Relaxed structures: MoRh

A uniaxial stress strained MoRh along [100]. Positive strain is tensile. The atoms and the rest of the lattice relaxed, so that the only stress is the imposed one.

MoRh (Pmma), relaxed in r2SCAN (VASP):
{"group": "Pmma", "cell": {"a": 4.407, "b": 2.738, "c": 4.816}, "sites": [["Mo", "2e", 0.25, 0, 0.8285], ["Rh", "2f", 0.25, 0.5, 0.3266]]}

MoRh (Pmma), -2.4% uniaxial strain along [100], relaxed in r2SCAN (VASP):
{"group": "Pmma", "cell": {"a": 4.302, "b": 2.754, "c": 4.857}, "sites": [["Mo", "2e", 0.25, 0, 0.8297], ["Rh", "2f", 0.25, 0.5, 0.3263]]}

MoRh (Pmma), -2.4% uniaxial strain along [100], relaxed in PBEsol (GPAW):
{"group": "Pmma", "cell": {"a": 4.281, "b": 2.74, "c": 4.821}, "sites": [["Mo", "2e", 0.25, 0, 0.8295], ["Rh", "2f", 0.25, 0.5, 0.3265]]}

MoRh (Pmma), -1.2% uniaxial strain along [100], relaxed in r2SCAN (VASP):
{"group": "Pmma", "cell": {"a": 4.355, "b": 2.745, "c": 4.836}, "sites": [["Mo", "2e", 0.25, 0, 0.829], ["Rh", "2f", 0.25, 0.5, 0.3265]]}

MoRh (Pmma), -1.2% uniaxial strain along [100], relaxed in PBEsol (GPAW):
{"group": "Pmma", "cell": {"a": 4.334, "b": 2.732, "c": 4.802}, "sites": [["Mo", "2e", 0.25, 0, 0.829], ["Rh", "2f", 0.25, 0.5, 0.3266]]}

MoRh (Pmma), +1.2% uniaxial strain along [100], relaxed in r2SCAN (VASP):
{"group": "Pmma", "cell": {"a": 4.461, "b": 2.731, "c": 4.798}, "sites": [["Mo", "2e", 0.25, 0, 0.8281], ["Rh", "2f", 0.25, 0.5, 0.3266]]}

MoRh (Pmma), +1.2% uniaxial strain along [100], relaxed in PBEsol (GPAW):
{"group": "Pmma", "cell": {"a": 4.439, "b": 2.718, "c": 4.767}, "sites": [["Mo", "2e", 0.25, 0, 0.8282], ["Rh", "2f", 0.25, 0.5, 0.3267]]}

MoRh (Pmma), +2.4% uniaxial strain along [100], relaxed in r2SCAN (VASP):
{"group": "Pmma", "cell": {"a": 4.514, "b": 2.726, "c": 4.779}, "sites": [["Mo", "2e", 0.25, 0, 0.8278], ["Rh", "2f", 0.25, 0.5, 0.3266]]}

MoRh (Pmma), +2.4% uniaxial strain along [100], relaxed in PBEsol (GPAW):
{"group": "Pmma", "cell": {"a": 4.492, "b": 2.713, "c": 4.75}, "sites": [["Mo", "2e", 0.25, 0, 0.8279], ["Rh", "2f", 0.25, 0.5, 0.3266]]}

MoRh (Pmma), +2.4% uniaxial strain along [100], other dimensions held, relaxed in r2SCAN (VASP):
{"group": "Pmma", "cell": {"a": 4.514, "b": 2.738, "c": 4.816}, "sites": [["Mo", "2e", 0.25, 0, 0.8281], ["Rh", "2f", 0.25, 0.5, 0.3264]]}

MoRh (Pmma), +2.4% uniaxial strain along [100], other dimensions held, relaxed in PBEsol (GPAW):
{"group": "Pmma", "cell": {"a": 4.492, "b": 2.724, "c": 4.784}, "sites": [["Mo", "2e", 0.25, 0, 0.8281], ["Rh", "2f", 0.25, 0.5, 0.3264]]}
